Crystal record: Zr2I5Cl (Amm2)

The starting structure is a calculated one from the Open Quantum Materials Database.

r2SCAN+D3(BJ): meta-GGA DFT (our DFT code), gave the structure
rVV10: plane-wave DFT (our DFT code), relaxed for itself
PET-OMat-S+D3(BJ): machine-learned potential, relaxed for itself

Computing times, on virtual CPUs of a shared AMD EPYC server
Method | k-points | One run
r2SCAN+D3(BJ) (our DFT code) | 4×4×4 | 74 s on 1 CPU
r2SCAN+D3(BJ) (VASP) | 4×4×4 | not given
rVV10 (our DFT code) | 4×4×4 | 44 s on 1 CPU
mBJ (VASP) | 4×4×4 | not given
r2SCAN+rVV10 (our DFT code) | 4×4×4 | 50 s on 1 CPU
v2-sregTM (VASP) | 4×4×4 | not given
CAM-B3LYP (our DFT code) | 2×2×2 | 70 s on 1 CPU
HSE06+D3(BJ) (our DFT code) | 2×2×2 | 51 s on 1 CPU
HSE06+D3(BJ) (VASP) | 2×2×2 | not given
PET-OMat-S+D3(BJ) | n/a | under 1 s on 1 CPU
One run is the wall time to compute the 8-atom cell from scratch, at fixed geometry with those k-points, plus any analysis of its bands, orbitals and charges, which differs between methods. Semilocal runs correct the energies, forces and stresses of HSE06+D3(BJ) (our DFT code) for a coarse k-mesh, and a single run's time leaves them out.

The formation energy's elemental references include the I2 molecule.

The crystal is orthorhombic (Amm2). Its primitive cell in POSCAR format:
Zr2I5Cl
1.0
6.5473 0 0
0 -6.3762 -3.6092
0 6.3762 -3.6092
Cl Zr I
1 2 5
Direct
0.5 0.7146 0.7146
0.7304 0.9982 0.9982
0.2696 0.9982 0.9982
0 0.3222 0.3222
0 0.6656 0.9781
0 0.9781 0.6656
0.5 0.9912 0.3288
0.5 0.3288 0.9912

Method | Formation energy (eV/atom) | Bulk modulus (GPa) | Shear modulus (GPa)
r2SCAN+D3(BJ) | −1.506 | n/a | n/a
rVV10 | −1.413 | 15 | 9
PET-OMat-S+D3(BJ) | −1.407 | 14 | 8

At 0 K, rVV10 finds no imaginary vibration at the zone centre.